Relaxed structures: Nb3Mo13

One point defect at a time was put into Nb3Mo13: Nb vacancy; Mo vacancy (site 1 of 4); Mo vacancy (site 4 of 4). The perfect cell has 32 atoms. Its lattice was held, and the atoms relaxed.

Nb3Mo13 (Pm-3m), relaxed in r2SCAN+D3(BJ):
{"group": "Pm-3m", "cell": {"a": 6.321}, "sites": [["Mo", "1a", 0, 0, 0], ["Mo", "1b", 0.5, 0.5, 0.5], ["Mo", "3d", 0, 0, 0.5], ["Mo", "8g", 0.2487, 0.2487, 0.2487], ["Nb", "3c", 0, 0.5, 0.5]]}

A neutral Nb vacancy in Nb3Mo13 (Pm-3m), 32-atom cell, relaxed in r2SCAN:
{"group": "I4/mmm", "cell": {"a": 8.979, "c": 12.699}, "sites": [["Mo", "4c", 0, 0.5, 0], ["Mo", "4d", 0, 0.5, 0.25], ["Mo", "4e", 0, 0, 0.2469], ["Mo", "8h", 0.2477, 0.2477, 0], ["Mo", "16n", 0, 0.2476, 0.1224], ["Mo", "16n", 0, 0.2523, 0.3754], ["Nb", "2b", 0, 0, 0.5], ["Nb", "8f", 0.25, 0.25, 0.25]]}

A neutral Nb vacancy in Nb3Mo13 (Pm-3m), 32-atom cell, relaxed in PBEsol:
{"group": "I4/mmm", "cell": {"a": 8.918, "c": 12.612}, "sites": [["Mo", "4c", 0, 0.5, 0], ["Mo", "4d", 0, 0.5, 0.25], ["Mo", "4e", 0, 0, 0.247], ["Mo", "8h", 0.2478, 0.2478, 0], ["Mo", "16n", 0, 0.2476, 0.1226], ["Mo", "16n", 0, 0.2519, 0.3754], ["Nb", "2b", 0, 0, 0.5], ["Nb", "8f", 0.25, 0.25, 0.25]]}

A neutral Nb vacancy in Nb3Mo13 (Pm-3m), 32-atom cell, relaxed in r2SCAN+D3(BJ):
{"group": "I4/mmm", "cell": {"a": 8.94, "c": 12.643}, "sites": [["Mo", "4c", 0, 0.5, 0], ["Mo", "4d", 0, 0.5, 0.25], ["Mo", "4e", 0, 0, 0.2469], ["Mo", "8h", 0.2476, 0.2476, 0], ["Mo", "16n", 0, 0.2473, 0.1224], ["Mo", "16n", 0, 0.2522, 0.3753], ["Nb", "2b", 0, 0, 0.5], ["Nb", "8f", 0.25, 0.25, 0.25]]}

A neutral Mo vacancy (site 1 of 4) in Nb3Mo13 (Pm-3m), 32-atom cell, relaxed in r2SCAN:
{"group": "Fm-3m", "cell": {"a": 12.699}, "sites": [["Mo", "4b", 0, 0, 0.5], ["Mo", "8c", 0.25, 0.25, 0.25], ["Mo", "24e", 0, 0, 0.2483], ["Mo", "32f", 0.1232, 0.1232, 0.1232], ["Mo", "32f", 0.1245, 0.1245, 0.3755], ["Nb", "24d", 0, 0.25, 0.25]]}

A neutral Mo vacancy (site 1 of 4) in Nb3Mo13 (Pm-3m), 32-atom cell, relaxed in PBEsol:
{"group": "Fm-3m", "cell": {"a": 12.612}, "sites": [["Mo", "4b", 0, 0, 0.5], ["Mo", "8c", 0.25, 0.25, 0.25], ["Mo", "24e", 0, 0, 0.2483], ["Mo", "32f", 0.1233, 0.1233, 0.1233], ["Mo", "32f", 0.1245, 0.1245, 0.3755], ["Nb", "24d", 0, 0.25, 0.25]]}

A neutral Mo vacancy (site 1 of 4) in Nb3Mo13 (Pm-3m), 32-atom cell, relaxed in r2SCAN+D3(BJ):
{"group": "Fm-3m", "cell": {"a": 12.643}, "sites": [["Mo", "4b", 0, 0, 0.5], ["Mo", "8c", 0.25, 0.25, 0.25], ["Mo", "24e", 0, 0, 0.2482], ["Mo", "32f", 0.1231, 0.1231, 0.1231], ["Mo", "32f", 0.1245, 0.1245, 0.3755], ["Nb", "24d", 0, 0.25, 0.25]]}

A neutral Mo vacancy (site 4 of 4) in Nb3Mo13 (Pm-3m), 32-atom cell, relaxed in r2SCAN:
{"group": "R3m", "cell": {"a": 8.979, "c": 21.995}, "sites": [["Mo", "3a", 0, 0, 0.1241], ["Mo", "3a", 0, 0, 0.2485], ["Mo", "3a", 0, 0, 0.3752], ["Mo", "3a", 0, 0, 0.4993], ["Mo", "3a", 0, 0, 0.624], ["Mo", "3a", 0, 0, 0.7498], ["Mo", "3a", 0, 0, 0.9985], ["Mo", "9b", 0.0005, 0.5003, 0.2502], ["Mo", "9b", 0.002, 0.501, 0.1252], ["Mo", "9b", 0.003, 0.5015, 0.7506], ["Mo", "9b", 0.0053, 0.5026, 0.625], ["Mo", "9b", 0.167, 0.334, 0.2079], ["Mo", "9b", 0.1674, 0.3349, 0.7084], ["Nb", "9b", 0.0008, 0.5004, 0.9999], ["Nb", "9b", 0.0105, 0.5053, 0.5011]]}

A neutral Mo vacancy (site 4 of 4) in Nb3Mo13 (Pm-3m), 32-atom cell, relaxed in PBEsol:
{"group": "R3m", "cell": {"a": 8.918, "c": 21.844}, "sites": [["Mo", "3a", 0, 0, 0.1242], ["Mo", "3a", 0, 0, 0.2487], ["Mo", "3a", 0, 0, 0.3752], ["Mo", "3a", 0, 0, 0.4994], ["Mo", "3a", 0, 0, 0.6241], ["Mo", "3a", 0, 0, 0.75], ["Mo", "3a", 0, 0, 0.9986], ["Mo", "9b", 0.0001, 0.5, 0.2502], ["Mo", "9b", 0.0018, 0.5009, 0.1251], ["Mo", "9b", 0.0024, 0.5012, 0.7505], ["Mo", "9b", 0.0048, 0.5024, 0.625], ["Mo", "9b", 0.167, 0.334, 0.2079], ["Mo", "9b", 0.1674, 0.3348, 0.7084], ["Nb", "9b", 0.0007, 0.5004, 0.9999], ["Nb", "9b", 0.0099, 0.505, 0.501]]}

A neutral Mo vacancy (site 4 of 4) in Nb3Mo13 (Pm-3m), 32-atom cell, relaxed in r2SCAN+D3(BJ):
{"group": "R3m", "cell": {"a": 8.94, "c": 21.898}, "sites": [["Mo", "3a", 0, 0, 0.1241], ["Mo", "3a", 0, 0, 0.2485], ["Mo", "3a", 0, 0, 0.3752], ["Mo", "3a", 0, 0, 0.4994], ["Mo", "3a", 0, 0, 0.624], ["Mo", "3a", 0, 0, 0.75], ["Mo", "3a", 0, 0, 0.9983], ["Mo", "9b", 0.0001, 0.5001, 0.2502], ["Mo", "9b", 0.0018, 0.5009, 0.1252], ["Mo", "9b", 0.0029, 0.5015, 0.7506], ["Mo", "9b", 0.0053, 0.5026, 0.625], ["Mo", "9b", 0.167, 0.3339, 0.2079], ["Mo", "9b", 0.1674, 0.3349, 0.7084], ["Nb", "9b", 0.0007, 0.5004, 0.9999], ["Nb", "9b", 0.0108, 0.5054, 0.5011]]}
